Trigonal Zr4V2CN from first principles

This crystal was derived from Zr4Cr2CN (P-3m1; itself made from Zr2AlN by substitution) by replacing Cr by V.

How was it computed?
The geometry is from PBE (VASP, 520 eV cutoff) under symmetry constraints. Values from the machine-learned potential PET-OMat-S follow a separate relaxation.

Computing times, on virtual CPUs of a shared server
Method | k-points | One run
PBE (VASP) | 14×14×3 | 3.4 min on 4 CPUs
PET-OMat-S | n/a | under 1 s on 1 CPU
One run is the wall time to compute the 8-atom cell from scratch, at fixed geometry with those k-points, plus any analysis of its bands, orbitals and charges, which differs between methods.

The density of states is a broadened average over interpolated bands, and can be 20% or more from the value at the Fermi level itself. The formation energy's elemental references include diamond-cubic C. The spins were started parallel, and another order may lie lower.

Where are the atoms?
data_Zr4V2CN
_symmetry_space_group_name_H-M 'P-3m1'
_symmetry_Int_Tables_number 164
_cell_length_a 3.219
_cell_length_b 3.219
_cell_length_c 14.509
_cell_angle_alpha 90
_cell_angle_beta 90
_cell_angle_gamma 120
loop_
_atom_site_label
_atom_site_fract_x
_atom_site_fract_y
_atom_site_fract_z
C1 0 0 0.5
N1 0 0 0
V1 0.6667 0.3333 0.248
Zr1 0.3333 0.6667 0.4073
Zr2 0.3333 0.6667 0.0922

What does the calculation predict?
Formation energy (eV/atom): PBE gives −0.435, PET-OMat-S gives −0.459
Spin moment per atom (μB): PBE gives 0.34
Volume per atom (Å³): PBE gives 16.27, PET-OMat-S gives 16.15
Bulk modulus (GPa): PET-OMat-S gives 111
Density of states at E_F (states/eV per atom): PBE gives 1.06

It has no band gap in PBE, and the states at the Fermi level are mainly V d and Zr d.

What is known of its stability?
At 0 K, PET-OMat-S finds no imaginary vibration in a supercell of 32 atoms.